Relaxed structures: MoReS3Se

Biaxial strain was applied to MoReS3Se in the (0001) plane. Positive strain is tensile. The atoms and the rest of the lattice relaxed, so that the only stress is the imposed one.

MoReS3Se (P-6m2), +1% biaxial strain in the (0001) plane, relaxed in PBE+D3(BJ) (VASP):
{"group": "P-6m2", "cell": {"a": 3.169, "c": 24.5}, "sites": [["Mo", "1e", "2/3", "1/3", 0], ["Mo", "1f", "2/3", "1/3", 0.5], ["Re", "2h", "1/3", "2/3", 0.2567], ["S", "2h", "1/3", "2/3", 0.0638], ["S", "2h", "1/3", "2/3", 0.4363], ["S", "2i", "2/3", "1/3", 0.3179], ["Se", "2i", "2/3", "1/3", 0.1824]]}

MoReS3Se (P-6m2), +2% biaxial strain in the (0001) plane, relaxed in PBE+D3(BJ) (VASP):
{"group": "P-6m2", "cell": {"a": 3.201, "c": 24.29}, "sites": [["Mo", "1e", "2/3", "1/3", 0], ["Mo", "1f", "2/3", "1/3", 0.5], ["Re", "2h", "1/3", "2/3", 0.256], ["S", "2h", "1/3", "2/3", 0.0639], ["S", "2h", "1/3", "2/3", 0.4362], ["S", "2i", "2/3", "1/3", 0.317], ["Se", "2i", "2/3", "1/3", 0.1823]]}

MoReS3Se (P-6m2), +3% biaxial strain in the (0001) plane, relaxed in PBE+D3(BJ) (VASP):
{"group": "P-6m2", "cell": {"a": 3.232, "c": 24.087}, "sites": [["Mo", "1e", "2/3", "1/3", 0], ["Mo", "1f", "2/3", "1/3", 0.5], ["Re", "2h", "1/3", "2/3", 0.2553], ["S", "2h", "1/3", "2/3", 0.0641], ["S", "2h", "1/3", "2/3", 0.4361], ["S", "2i", "2/3", "1/3", 0.316], ["Se", "2i", "2/3", "1/3", 0.1825]]}

MoReS3Se (P-6m2), +3% biaxial strain in the (0001) plane, other dimensions held, relaxed in PBE+D3(BJ) (VASP):
{"group": "P-6m2", "cell": {"a": 3.232, "c": 24.693}, "sites": [["Mo", "1e", "2/3", "1/3", 0], ["Mo", "1f", "2/3", "1/3", 0.5], ["Re", "2h", "1/3", "2/3", 0.255], ["S", "2h", "1/3", "2/3", 0.0626], ["S", "2h", "1/3", "2/3", 0.4375], ["S", "2i", "2/3", "1/3", 0.3143], ["Se", "2i", "2/3", "1/3", 0.1834]]}
